Relaxed structures: InGa4AlN6

In InGa4AlN6, every Al atom was replaced by B, Sc or Y. Each began in the structure of InGa4AlN6, and the atoms and the lattice relaxed within its symmetry.

InGa4AlN6 (P3m1), relaxed in PBEsol (Quantum ESPRESSO):
{"group": "P3m1", "cell": {"a": 3.223, "c": 15.823}, "sites": [["Al", "1a", 0, 0, 0.8378], ["Ga", "1a", 0, 0, 0.1608], ["Ga", "1c", "2/3", "1/3", 0.3236], ["Ga", "1c", "2/3", "1/3", 0.6787], ["Ga", "1c", "2/3", "1/3", 0.9978], ["In", "1a", 0, 0, 0.502], ["N", "1a", 0, 0, 0.2841], ["N", "1a", 0, 0, 0.639], ["N", "1a", 0, 0, 0.9574], ["N", "1c", "2/3", "1/3", 0.1211], ["N", "1c", "2/3", "1/3", 0.4454], ["N", "1c", "2/3", "1/3", 0.8024]]}

InGa4ScN6 (P3m1), held on the lattice of InGa4AlN6, relaxed in PBEsol (Quantum ESPRESSO):
{"group": "P3m1", "cell": {"a": 3.223, "c": 15.822}, "sites": [["Ga", "1a", 0, 0, 0.1647], ["Ga", "1c", "2/3", "1/3", 0.0057], ["Ga", "1c", "2/3", "1/3", 0.3238], ["Ga", "1c", "2/3", "1/3", 0.6705], ["In", "1a", 0, 0, 0.4983], ["N", "1a", 0, 0, 0.2866], ["N", "1a", 0, 0, 0.6333], ["N", "1a", 0, 0, 0.9678], ["N", "1c", "2/3", "1/3", 0.1276], ["N", "1c", "2/3", "1/3", 0.4441], ["N", "1c", "2/3", "1/3", 0.7909], ["Sc", "1a", 0, 0, 0.8367]]}
